Relaxed structures: Pd5Ag2Te

One point defect at a time was put into Pd5Ag2Te: Ag-on-Pd antisite (12-fold site); Ag vacancy; Te vacancy. The perfect cell has 32 atoms. Its lattice was held, and the atoms relaxed.

Pd5Ag2Te (I4mm), relaxed in r2SCAN+D3(BJ):
{"group": "I4mm", "cell": {"a": 6.672, "c": 5.821}, "sites": [["Ag", "4b", 0, 0.5, 0.452], ["Pd", "2a", 0, 0, 0.9983], ["Pd", "8c", 0.228, 0.228, 0.6995], ["Te", "2a", 0, 0, 0.4319]]}

A neutral Ag-on-Pd antisite (12-fold site) in Pd5Ag2Te (I4mm), 32-atom cell, relaxed in r2SCAN:
32
Lattice="6.7415 0 5.8332 0 -6.7415 5.8332 0 -6.7415 -5.8332" pbc="T T T"
Ag 3.361 -6.751 -2.636
Pd 1.827 -8.57 -1.158
Pd 1.794 -4.948 -1.189
Pd 0.027 -6.715 0.077
Te 3.469 -10.014 0.341
Ag 3.359 -6.733 0.28
Ag 0.008 -3.383 0.28
Te 3.318 -3.423 0.378
Ag 1.533 -11.95 1.721
Pd 5.172 -8.311 1.702
Pd 1.534 -8.291 1.771
Pd 1.577 -5.164 1.772
Pd 5.246 -5.244 1.773
Pd 1.498 -1.495 1.773
Pd 3.338 -10.144 2.89
Pd 3.418 -3.323 2.904
Ag 6.734 -10.119 3.2
Ag 3.364 -6.749 3.2
Ag 6.732 -3.38 3.197
Te 0.042 -6.699 3.291
Te 6.598 -6.885 3.411
Pd 4.958 -1.783 4.627
Pd 4.884 -11.642 4.679
Pd 1.841 -8.599 4.679
Pd 4.883 -8.6 4.679
Pd 4.913 -4.914 4.675
Pd 1.893 -4.848 4.682
Pd 0.008 -6.733 5.82
Ag 6.73 -10.104 6.11
Ag 3.379 -6.753 6.11
Pd 5.233 -8.25 7.598
Pd 5.192 -5.208 7.604

A neutral Ag-on-Pd antisite (12-fold site) in Pd5Ag2Te (I4mm), 32-atom cell, relaxed in PBEsol:
32
Lattice="6.6616 0 5.7838 0 -6.6616 5.7838 0 -6.6616 -5.7838" pbc="T T T"
Pd 0.003 -6.658 -5.768
Ag 3.322 -6.667 -2.618
Pd 1.8 -8.46 -1.155
Pd 1.768 -4.894 -1.173
Pd 0.012 -6.65 0.086
Ag 3.325 -6.656 0.273
Ag 0.006 -3.336 0.273
Te 3.416 -9.907 0.356
Te 3.292 -3.37 0.389
Ag 1.526 -11.797 1.708
Pd 1.526 -8.198 1.746
Pd 5.112 -8.212 1.697
Pd 5.163 -5.161 1.747
Pd 1.553 -5.109 1.744
Pd 1.501 -1.499 1.747
Pd 3.307 -10.016 2.897
Pd 3.363 -3.298 2.908
Ag 6.657 -9.996 3.167
Ag 3.327 -6.667 3.167
Ag 6.657 -3.339 3.166
Te 0.035 -6.627 3.279
Te 6.549 -6.774 3.373
Pd 4.841 -11.514 4.629
Pd 1.81 -8.482 4.629
Pd 4.836 -8.488 4.633
Pd 4.863 -4.862 4.629
Pd 1.852 -4.81 4.631
Pd 4.896 -1.765 4.586
Ag 6.654 -9.985 6.053
Ag 3.339 -6.669 6.053
Pd 5.151 -8.172 7.528
Pd 5.125 -5.136 7.53

A neutral Ag-on-Pd antisite (12-fold site) in Pd5Ag2Te (I4mm), 32-atom cell, relaxed in r2SCAN+D3(BJ):
32
Lattice="6.6721 0 5.8208 0 -6.6721 5.8208 0 -6.6721 -5.8208" pbc="T T T"
Ag 3.326 -6.683 -2.635
Pd 1.8 -8.477 -1.162
Pd 1.772 -4.9 -1.192
Pd 0.012 -13.332 0.007
Pd 0.02 -6.652 0.086
Ag 3.324 -6.666 0.276
Ag 0.006 -3.348 0.276
Te 3.432 -9.913 0.355
Te 3.291 -3.381 0.396
Ag 1.529 -11.815 1.717
Pd 5.124 -8.22 1.704
Pd 1.522 -8.212 1.759
Pd 5.177 -5.178 1.761
Pd 1.561 -5.111 1.762
Pd 1.494 -1.495 1.761
Pd 3.311 -10.034 2.899
Pd 3.376 -3.296 2.919
Ag 6.663 -10.015 3.188
Ag 3.329 -6.681 3.188
Ag 6.662 -3.346 3.186
Te 0.038 -6.634 3.302
Te 6.551 -6.793 3.408
Pd 4.913 -1.759 4.615
Pd 4.84 -11.531 4.661
Pd 1.813 -8.504 4.661
Pd 4.839 -8.506 4.665
Pd 4.867 -4.872 4.659
Pd 1.862 -4.81 4.668
Ag 6.661 -10.003 6.092
Ag 3.341 -6.683 6.092
Pd 5.165 -8.179 7.574
Pd 5.132 -5.15 7.58

A neutral Ag vacancy in Pd5Ag2Te (I4mm), 32-atom cell, relaxed in r2SCAN:
{"group": "Fmm2", "cell": {"a": 13.483, "b": 13.483, "c": 11.666}, "sites": [["Ag", "4a", 0, 0, 0.0266], ["Ag", "4a", 0, 0, 0.2745], ["Ag", "4a", 0, 0, 0.524], ["Ag", "8b", 0.25, 0.25, 0.0248], ["Ag", "8b", 0.25, 0.25, 0.2752], ["Pd", "8c", 0, 0.2439, 0.4981], ["Pd", "8d", 0.2426, 0, 0.2478], ["Pd", "16e", 0.1084, 0.1432, 0.1542], ["Pd", "16e", 0.1169, 0.1282, 0.6501], ["Pd", "16e", 0.1342, 0.1108, 0.8983], ["Pd", "16e", 0.1373, 0.1126, 0.4017], ["Te", "8c", 0, 0.2326, 0.7823], ["Te", "8d", 0.2484, 0, 0.0312]]}

A neutral Ag vacancy in Pd5Ag2Te (I4mm), 32-atom cell, relaxed in PBEsol:
{"group": "Fmm2", "cell": {"a": 13.323, "b": 13.323, "c": 11.568}, "sites": [["Ag", "4a", 0, 0, 0.0255], ["Ag", "4a", 0, 0, 0.274], ["Ag", "4a", 0, 0, 0.5232], ["Ag", "8b", 0.25, 0.25, 0.0244], ["Ag", "8b", 0.25, 0.25, 0.2744], ["Pd", "8c", 0, 0.2453, 0.5008], ["Pd", "8d", 0.2441, 0, 0.2504], ["Pd", "16e", 0.1103, 0.1408, 0.1525], ["Pd", "16e", 0.116, 0.1283, 0.6504], ["Pd", "16e", 0.1335, 0.1114, 0.8976], ["Pd", "16e", 0.1364, 0.1136, 0.4011], ["Te", "8c", 0, 0.2363, 0.7834], ["Te", "8d", 0.248, 0, 0.0326]]}

A neutral Ag vacancy in Pd5Ag2Te (I4mm), 32-atom cell, relaxed in r2SCAN+D3(BJ):
{"group": "Fmm2", "cell": {"a": 13.344, "b": 13.344, "c": 11.642}, "sites": [["Ag", "4a", 0, 0, 0.0258], ["Ag", "4a", 0, 0, 0.2741], ["Ag", "4a", 0, 0, 0.5232], ["Ag", "8b", 0.25, 0.25, 0.0245], ["Ag", "8b", 0.25, 0.25, 0.2746], ["Pd", "8c", 0, 0.2448, 0.5], ["Pd", "8d", 0.2434, 0, 0.2495], ["Pd", "16e", 0.1098, 0.1416, 0.1529], ["Pd", "16e", 0.116, 0.1277, 0.6506], ["Pd", "16e", 0.1333, 0.1109, 0.8973], ["Pd", "16e", 0.1367, 0.1135, 0.4012], ["Te", "8c", 0, 0.2353, 0.7836], ["Te", "8d", 0.248, 0, 0.0326]]}

A neutral Te vacancy in Pd5Ag2Te (I4mm), 32-atom cell, relaxed in r2SCAN:
{"group": "I4mm", "cell": {"a": 9.534, "c": 11.666}, "sites": [["Ag", "8c", 0.2448, 0.2448, 0.2744], ["Ag", "8c", 0.2486, 0.2486, 0.0251], ["Pd", "2a", 0, 0, 0.0101], ["Pd", "2a", 0, 0, 0.4895], ["Pd", "4b", 0, 0.5, 0.2487], ["Pd", "8d", 0, 0.2233, 0.6504], ["Pd", "8d", 0, 0.2268, 0.1515], ["Pd", "8d", 0, 0.2706, 0.4019], ["Pd", "8d", 0, 0.2707, 0.8981], ["Te", "2a", 0, 0, 0.7894], ["Te", "4b", 0, 0.5, 0.0299]]}

A neutral Te vacancy in Pd5Ag2Te (I4mm), 32-atom cell, relaxed in PBEsol:
{"group": "I4mm", "cell": {"a": 9.421, "c": 11.568}, "sites": [["Ag", "8c", 0.2458, 0.2458, 0.274], ["Ag", "8c", 0.2486, 0.2486, 0.0246], ["Pd", "2a", 0, 0, 0.0107], ["Pd", "2a", 0, 0, 0.4919], ["Pd", "4b", 0, 0.5, 0.2514], ["Pd", "8d", 0, 0.225, 0.6495], ["Pd", "8d", 0, 0.228, 0.1513], ["Pd", "8d", 0, 0.2694, 0.4012], ["Pd", "8d", 0, 0.2697, 0.8978], ["Te", "2a", 0, 0, 0.7893], ["Te", "4b", 0, 0.5, 0.0317]]}

A neutral Te vacancy in Pd5Ag2Te (I4mm), 32-atom cell, relaxed in r2SCAN+D3(BJ):
{"group": "I4mm", "cell": {"a": 9.436, "c": 11.642}, "sites": [["Ag", "8c", 0.2453, 0.2453, 0.2742], ["Ag", "8c", 0.2484, 0.2484, 0.0249], ["Pd", "2a", 0, 0, 0.0103], ["Pd", "2a", 0, 0, 0.4897], ["Pd", "4b", 0, 0.5, 0.25], ["Pd", "8d", 0, 0.2245, 0.6496], ["Pd", "8d", 0, 0.2265, 0.1521], ["Pd", "8d", 0, 0.2692, 0.4012], ["Pd", "8d", 0, 0.27, 0.8979], ["Te", "2a", 0, 0, 0.7895], ["Te", "4b", 0, 0.5, 0.0312]]}
